Relaxed structures: MgIn7

In MgIn7, every Mg atom was replaced by Li, Cd or Hg. Each began in the structure of MgIn7, and the atoms and the lattice relaxed within its symmetry.

MgIn7 (Fm-3m), relaxed in PBEsol (VASP):
{"group": "Fm-3m", "cell": {"a": 9.248}, "sites": [["In", "4b", 0, 0, 0.5], ["In", "24d", 0, 0.25, 0.25], ["Mg", "4a", 0, 0, 0]]}

LiIn7 (Fm-3m), relaxed in PBEsol (VASP):
{"group": "Fm-3m", "cell": {"a": 9.182}, "sites": [["In", "4b", 0, 0, 0.5], ["In", "24d", 0, 0.25, 0.25], ["Li", "4a", 0, 0, 0]]}

CdIn7 (Fm-3m), relaxed in PBEsol (VASP):
{"group": "Fm-3m", "cell": {"a": 9.288}, "sites": [["Cd", "4a", 0, 0, 0], ["In", "4b", 0, 0, 0.5], ["In", "24d", 0, 0.25, 0.25]]}

HgIn7 (Fm-3m), relaxed in PBEsol (VASP):
{"group": "Fm-3m", "cell": {"a": 9.298}, "sites": [["Hg", "4a", 0, 0, 0], ["In", "4b", 0, 0, 0.5], ["In", "24d", 0, 0.25, 0.25]]}
